Relaxed structures: GeSe2

A uniaxial stress strained GeSe2 along [001]. Positive strain is tensile. The atoms and the rest of the lattice relaxed, so that the only stress is the imposed one.

GeSe2 (I-42d), relaxed in PBE (GPAW):
{"group": "I-42d", "cell": {"a": 6.042, "c": 9.651}, "sites": [["Ge", "4a", 0, 0, 0], ["Se", "8d", 0.2359, 0.75, 0.125]]}

GeSe2 (I-42d), +1.5% uniaxial strain along [001], relaxed in PBE (GPAW):
{"group": "I-42d", "cell": {"a": 5.993, "c": 9.796}, "sites": [["Ge", "4a", 0, 0, 0], ["Se", "8d", 0.2378, 0.75, 0.125]]}

GeSe2 (I-42d), +3% uniaxial strain along [001], relaxed in PBE (GPAW):
{"group": "I-42d", "cell": {"a": 5.943, "c": 9.941}, "sites": [["Ge", "4a", 0, 0, 0], ["Se", "8d", 0.2397, 0.75, 0.125]]}

GeSe2 (I-42d), +4.5% uniaxial strain along [001], relaxed in PBE (GPAW):
{"group": "I-42d", "cell": {"a": 5.892, "c": 10.085}, "sites": [["Ge", "4a", 0, 0, 0], ["Se", "8d", 0.2418, 0.75, 0.125]]}

GeSe2 (I-42d), +4.5% uniaxial strain along [001], other dimensions held, relaxed in PBE (GPAW):
{"group": "I-42d", "cell": {"a": 6.042, "c": 10.085}, "sites": [["Ge", "4a", 0, 0, 0], ["Se", "8d", 0.2311, 0.75, 0.125]]}
